Computed properties of WReCo2P2 (Pmn21)

The starting structure is that of CoWP (Pnma), with 1/2 of the W replaced by Re in one ordered arrangement.

How was it computed?
GPAW relaxed the cell in PBE, with GPAW's PBE PAW data sets, plane waves to 650 eV, Gaussian smearing of 0.1 eV. A copy was also relaxed with the machine-learned potential SevenNet-l3i5.

Computing times, on virtual CPUs of a shared server
Method | k-points | One run
PBE (GPAW) | 9×6×5 | 2.6 min on 8 CPUs
SevenNet-l3i5 | n/a | under 1 s on 1 CPU
One run is the wall time to compute the 12-atom cell from scratch, at fixed geometry with those k-points, plus any analysis of its bands, orbitals and charges, which differs between methods.

The density of states is a broadened average over interpolated bands, and can be 20% or more from the value at the Fermi level itself. The properties listed below are for a state with no moment on Co. The formation energy's elemental references include orthorhombic P.

Where are the atoms?
The crystal is orthorhombic (Pmn21). Its primitive cell in JSON:
{"lattice_angstrom": [[3.7891, 0.0, 0.0], [0.0, 5.717, 0.0], [0.0, 0.0, 6.7112]], "species": ["P", "P", "P", "P", "Co", "Co", "Co", "Co", "W", "W", "Re", "Re"], "fractional": [[0.5, 0.512, 0.8785], [0.5, 0.0169, 0.6202], [0.0, 0.9831, 0.1202], [0.0, 0.488, 0.3785], [0.5, 0.8921, 0.9285], [0.5, 0.3907, 0.5693], [0.0, 0.6093, 0.0693], [0.0, 0.1079, 0.4285], [0.5, 0.2808, 0.169], [0.0, 0.7192, 0.669], [0.5, 0.7816, 0.3345], [0.0, 0.2184, 0.8345]]}

What does the calculation predict?
Property | Method and value
Formation energy (eV/atom) | PBE gives −0.395, SevenNet-l3i5 gives −0.454
Volume per atom (Å³) | PBE gives 12.11, SevenNet-l3i5 gives 12.12
Bulk modulus (GPa) | SevenNet-l3i5 gives 254
Density of states within 0.4 eV of E_F (states/eV per atom) | PBE gives 0.70

It has no band gap in PBE, and the states at the Fermi level are mainly Co d and Re d.

What is known of its stability?
At 0 K, SevenNet-l3i5 finds no imaginary vibration in a supercell of 24 atoms.